Relaxed structures: Li6S2Se

In Li6S2Se, every Li atom was replaced by Na or K. Each began in the structure of Li6S2Se, and the atoms and the lattice relaxed within its symmetry.

Li6S2Se (I4/mmm), relaxed in optB88-vdW (SIESTA):
{"group": "I4/mmm", "cell": {"a": 4.131, "c": 17.565}, "sites": [["Li", "4d", 0, 0.5, 0.25], ["Li", "8g", 0, 0.5, 0.0871], ["S", "4e", 0, 0, 0.3313], ["Se", "2a", 0, 0, 0]]}

K6S2Se (I4/mmm), relaxed in r2SCAN (VASP):
{"group": "I4/mmm", "cell": {"a": 5.301, "c": 22.52}, "sites": [["K", "4d", 0, 0.5, 0.25], ["K", "8g", 0, 0.5, 0.0866], ["S", "4e", 0, 0, 0.3315], ["Se", "2a", 0, 0, 0]]}

K6S2Se (I4/mmm), relaxed in optB88-vdW (SIESTA):
{"group": "I4/mmm", "cell": {"a": 5.279, "c": 22.427}, "sites": [["K", "4d", 0, 0.5, 0.25], ["K", "8g", 0, 0.5, 0.0865], ["S", "4e", 0, 0, 0.3316], ["Se", "2a", 0, 0, 0]]}
